Relaxed structures: Ca2N

The amount of C in Ca2N was varied, by putting it in place of one N atom in cells of 36, 21 and 12 atoms. In each cell the atoms and the lattice relaxed.

Ca2N (R-3m), relaxed in MS2 (GPAW):
{"group": "R-3m", "cell": {"a": 3.602, "c": 19.217}, "sites": [["Ca", "6c", 0, 0, 0.2684], ["N", "3a", 0, 0, 0]]}

C substituting for N in Ca2N (R-3m), 8.33% C, relaxed in PBEsol (Quantum ESPRESSO):
{"group": "C2/m", "cell": {"a": 16.419, "b": 10.741, "c": 12.398, "beta": 129.11}, "sites": [["C", "2a", 0, 0, 0], ["Ca", "4i", 0.0969, 0.5, 0.1642], ["Ca", "4i", 0.097, 0, 0.4143], ["Ca", "4i", 0.0973, 0.5, 0.6649], ["Ca", "4i", 0.0976, 0, 0.9107], ["Ca", "8j", 0.0967, 0.334, 0.4145], ["Ca", "8j", 0.0969, 0.3327, 0.9148], ["Ca", "8j", 0.097, 0.1671, 0.6635], ["Ca", "8j", 0.0976, 0.1702, 0.1669], ["N", "2c", 0, 0, 0.5], ["N", "4g", 0, 0.3369, 0], ["N", "4h", 0, 0.3349, 0.5], ["N", "4i", 0.0015, 0.5, 0.7509], ["N", "8j", 0.0001, 0.169, 0.254]]}

C substituting for N in Ca2N (R-3m), 8.33% C, relaxed in PBE (SIESTA):
{"group": "C2/m", "cell": {"a": 16.474, "b": 10.86, "c": 12.538, "beta": 129.47}, "sites": [["C", "2a", 0, 0, 0], ["Ca", "4i", 0.0983, 0.5, 0.1654], ["Ca", "4i", 0.0987, 0, 0.4158], ["Ca", "4i", 0.0987, 0.5, 0.6661], ["Ca", "4i", 0.0989, 0, 0.9117], ["Ca", "8j", 0.0981, 0.334, 0.4156], ["Ca", "8j", 0.0983, 0.1671, 0.6647], ["Ca", "8j", 0.0984, 0.3327, 0.916], ["Ca", "8j", 0.099, 0.1702, 0.168], ["N", "2c", 0, 0, 0.5], ["N", "4g", 0, 0.3367, 0], ["N", "4h", 0, 0.3349, 0.5], ["N", "4i", 0.0014, 0.5, 0.7509], ["N", "8j", 0.0001, 0.1689, 0.2538]]}

C substituting for N in Ca2N (R-3m), 14.3% C, relaxed in PBEsol (Quantum ESPRESSO):
{"group": "R-3", "cell": {"a": 9.512, "c": 19.191}, "sites": [["C", "3a", 0, 0, 0], ["Ca", "6c", 0, 0, 0.2684], ["Ca", "18f", 0.0454, 0.8089, 0.3971], ["Ca", "18f", 0.0484, 0.8052, 0.9356], ["N", "18f", 0.0434, 0.8103, 0.6673]]}

C substituting for N in Ca2N (R-3m), 14.3% C, relaxed in PBE (SIESTA):
{"group": "R-3", "cell": {"a": 9.616, "c": 19.122}, "sites": [["C", "3a", 0, 0, 0], ["Ca", "6c", 0, 0, 0.2674], ["Ca", "18f", 0.0454, 0.809, 0.3983], ["Ca", "18f", 0.0483, 0.8051, 0.9346], ["N", "18f", 0.0437, 0.8102, 0.6673]]}

C substituting for N in Ca2N (R-3m), 25% C, relaxed in PBE (GPAW):
{"group": "R-3m", "cell": {"a": 7.367, "c": 19.372}, "sites": [["C", "3a", 0, 0, 0], ["Ca", "6c", 0, 0, 0.2702], ["Ca", "18h", 0.0046, 0.5023, 0.2695], ["N", "9e", 0, 0.5, 0]]}

C substituting for N in Ca2N (R-3m), 25% C, relaxed in MS2 (GPAW):
{"group": "R-3m", "cell": {"a": 7.365, "c": 19.216}, "sites": [["C", "3a", 0, 0, 0], ["Ca", "6c", 0, 0, 0.2695], ["Ca", "18h", 0.0068, 0.5034, 0.2695], ["N", "9e", 0, 0.5, 0]]}
